Relaxed structures: Cu2CdSiS2Se2

Shear strain was applied to Cu2CdSiS2Se2 between [100] and [010]. The strain is the decrease of the right angle between them, in hundredths of a radian. Indices refer to the conventional cell of the ordered crystal (C2). On the tetragonal axes of the simpler crystal in which S and Se aren't told apart, [010] is of the type <100> and [100] is of the type <101>. Only the atoms relaxed in the strained cells.

Cu2CdSiS2Se2 (C2), relaxed in PBEsol:
{"group": "C2", "cell": {"a": 11.811, "b": 5.538, "c": 5.551, "beta": 117.1}, "sites": [["Cd", "2a", 0, 0.4957, 0], ["Cu", "4c", 0.2498, 0.4977, 0.7208], ["S", "4c", 0.1285, 0.2279, 0.405], ["Se", "4c", 0.1361, 0.783, 0.8578], ["Si", "2b", 0, 0.0167, 0.5]]}

Cu2CdSiS2Se2 (C2), relaxed in r2SCAN+D4+SOC:
{"group": "C2", "cell": {"a": 11.821, "b": 5.568, "c": 5.577, "beta": 117.23}, "sites": [["Cd", "2a", 0, 0.4955, 0], ["Cu", "4c", 0.2498, 0.498, 0.721], ["S", "4c", 0.1271, 0.2263, 0.4056], ["Se", "4c", 0.1345, 0.7846, 0.8551], ["Si", "2b", 0, 0.0163, 0.5]]}

Cu2CdSiS2Se2 (C2), +0.75% shear strain between [100] and [010], relaxed in HSE06:
8
Lattice="5.9847 -2.7803 0.0106 6.0058 2.8251 0.0106 -2.5585 -0.0096 4.9967" pbc="T T T"
Se 4.037 1.614 0.753
Cu 2.292 0.002 1.393
S 6.439 -1.516 2.032
Si 4.706 -2.696 2.508
S 2.968 -1.529 2.99
Cu 7.146 0.012 3.624
Se 5.407 1.621 4.271
Cd 3.444 -0.008 5

Cu2CdSiS2Se2 (C2), +0.75% shear strain between [100] and [010], relaxed in PBEsol:
8
Lattice="5.8949 -2.7468 0 5.9157 2.7911 0 -2.5288 -0.0095 4.9416" pbc="T T T"
Se 3.943 1.582 0.705
Cu 2.252 -0.001 1.378
S 6.387 -1.482 2.003
Si 4.631 -2.659 2.47
S 2.871 -1.496 2.942
Cu 7.037 0.01 3.561
Se 5.348 1.588 4.242
Cd 3.383 -0.011 4.936

Cu2CdSiS2Se2 (C2), +0.75% shear strain between [100] and [010], relaxed in r2SCAN:
8
Lattice="5.9284 -2.7723 -0.009 5.9493 2.817 -0.0091 -2.5508 -0.0096 4.9842" pbc="T T T"
Se 3.979 1.607 0.721
Cu 2.264 0.002 1.385
S 6.399 -1.508 2.014
Si 4.653 -2.686 2.482
S 2.904 -1.52 2.956
Cu 7.069 0.013 3.578
Se 5.358 1.613 4.251
Cd 3.395 -0.013 4.97

Cu2CdSiS2Se2 (C2), +0.75% shear strain between [100] and [010], relaxed in r2SCAN+D4+SOC:
8
Lattice="5.9 -2.762 -0.0122 5.9208 2.8065 -0.0123 -2.5412 -0.0095 4.9642" pbc="T T T"
Se 3.957 1.599 0.713
Cu 2.253 0.001 1.377
S 6.369 -1.5 2
Si 4.63 -2.676 2.469
S 2.886 -1.513 2.944
Cu 7.034 0.012 3.559
Se 5.333 1.605 4.232
Cd 3.377 -0.012 4.947

Cu2CdSiS2Se2 (C2), +1.5% shear strain between [100] and [010], relaxed in HSE06:
8
Lattice="5.9742 -2.7579 0.0106 6.0164 2.8475 0.0106 -2.5585 -0.0192 4.9967" pbc="T T T"
Se 4.043 1.629 0.756
Cu 2.295 0.014 1.39
S 6.427 -1.492 2.034
Si 4.696 -2.679 2.507
S 2.957 -1.517 2.991
Cu 7.15 0.037 3.622
Se 5.411 1.641 4.274
Cd 3.45 0.004 4.996

Cu2CdSiS2Se2 (C2), +1.5% shear strain between [100] and [010], relaxed in PBEsol:
8
Lattice="5.8845 -2.7247 0 5.9261 2.8132 0 -2.5288 -0.019 4.9416" pbc="T T T"
Se 3.948 1.596 0.708
Cu 2.255 0.011 1.376
S 6.375 -1.458 2.006
Si 4.622 -2.642 2.469
S 2.86 -1.485 2.944
Cu 7.04 0.034 3.559
Se 5.353 1.608 4.245
Cd 3.39 0.001 4.93

Cu2CdSiS2Se2 (C2), +1.5% shear strain between [100] and [010], relaxed in r2SCAN:
8
Lattice="5.918 -2.75 -0.009 5.9598 2.8394 -0.0091 -2.5508 -0.0191 4.9842" pbc="T T T"
Se 3.984 1.622 0.723
Cu 2.268 0.014 1.382
S 6.387 -1.485 2.016
Si 4.643 -2.669 2.482
S 2.893 -1.508 2.959
Cu 7.073 0.037 3.575
Se 5.363 1.632 4.253
Cd 3.402 -0.001 4.966

Cu2CdSiS2Se2 (C2), +1.5% shear strain between [100] and [010], relaxed in r2SCAN+D4+SOC:
8
Lattice="5.8896 -2.7397 -0.0122 5.9312 2.8288 -0.0123 -2.5412 -0.0191 4.9642" pbc="T T T"
Se 3.963 1.613 0.716
Cu 2.256 0.014 1.375
S 6.357 -1.476 2.003
Si 4.62 -2.658 2.468
S 2.874 -1.502 2.946
Cu 7.037 0.035 3.557
Se 5.338 1.626 4.235
Cd 3.384 0 4.941

Cu2CdSiS2Se2 (C2), +2.25% shear strain between [100] and [010], relaxed in HSE06:
8
Lattice="5.9636 -2.7355 0.0105 6.0269 2.8699 0.0106 -2.5585 -0.0288 4.9967" pbc="T T T"
Se 4.046 1.647 0.757
Cu 2.3 0.025 1.384
S 6.416 -1.472 2.037
Si 4.686 -2.661 2.508
S 2.947 -1.502 2.994
Cu 7.155 0.062 3.618
Se 5.415 1.658 4.276
Cd 3.454 0.016 4.996

Cu2CdSiS2Se2 (C2), +2.25% shear strain between [100] and [010], relaxed in PBEsol:
8
Lattice="5.8742 -2.7025 0 5.9365 2.8354 0 -2.5288 -0.0284 4.9416" pbc="T T T"
Se 3.953 1.61 0.711
Cu 2.259 0.023 1.374
S 6.363 -1.434 2.008
Si 4.612 -2.625 2.468
S 2.848 -1.474 2.946
Cu 7.044 0.057 3.558
Se 5.358 1.628 4.248
Cd 3.396 0.013 4.925

Cu2CdSiS2Se2 (C2), +2.25% shear strain between [100] and [010], relaxed in r2SCAN:
8
Lattice="5.9076 -2.7276 -0.009 5.9702 2.8617 -0.0091 -2.5508 -0.0287 4.9842" pbc="T T T"
Se 3.99 1.636 0.726
Cu 2.271 0.026 1.38
S 6.374 -1.46 2.019
Si 4.633 -2.651 2.481
S 2.881 -1.497 2.96
Cu 7.077 0.06 3.574
Se 5.368 1.654 4.256
Cd 3.409 0.012 4.96

Cu2CdSiS2Se2 (C2), +2.25% shear strain between [100] and [010], relaxed in r2SCAN+D4+SOC:
8
Lattice="5.8792 -2.7174 -0.0122 5.9416 2.851 -0.0123 -2.5412 -0.0286 4.9642" pbc="T T T"
Se 3.968 1.627 0.718
Cu 2.259 0.027 1.374
S 6.344 -1.452 2.005
Si 4.61 -2.641 2.467
S 2.862 -1.49 2.947
Cu 7.041 0.058 3.556
Se 5.343 1.647 4.238
Cd 3.392 0.012 4.935
